Trigonal NbSnC2 from first principles

This crystal was built from GeSiC2 (C2/m; itself made from C by substitution) by replacing Ge by Nb, then replacing Si by Sn.

The geometry is from PBEsol (VASP, 520 eV cutoff) under symmetry constraints. Values from the machine-learned potential PET-OMAD-S follow a separate relaxation.

Computing times, on virtual CPUs of a shared server
Method | k-points | One run
PBEsol (VASP) | 12×12×4 | 3.4 min on 1 CPU
PET-OMAD-S | n/a | under 1 s on 1 CPU
One run is the wall time to compute the 8-atom cell from scratch, at fixed geometry with those k-points, plus any analysis of its bands, orbitals and charges, which differs between methods.

A machine-learned potential finds that this structure, once disturbed, distorts and gains at least 26 meV per atom. The density of states is a broadened average over interpolated bands, and can be 20% or more from the value at the Fermi level itself. The formation energy's elemental references include diamond-cubic C.

Trigonal, P-3m1 (No. 164), with a = 3.642 Å, c = 9.975 Å
C 2d (2/3, 1/3, 0.361), 2d (1/3, 2/3, 0.117)
Sn 2d (1/3, 2/3, 0.361)
Nb 2d (2/3, 1/3, 0.105)

At 0 K, PET-OMAD-S finds it unstable, with imaginary vibration at the zone centre (down to 148i cm⁻¹). In PBEsol it is unstable against its elements.

Property | PBEsol | PET-OMAD-S
Formation energy (eV/atom) | 0.467 | 0.471
Volume per atom (Å³) | 14.33 | 14.40
Bulk modulus (GPa) | n/a | 136
Density of states at E_F (states/eV per atom) | 0.21 | n/a

It has no band gap in PBEsol, and the states at the Fermi level are mainly Nb d.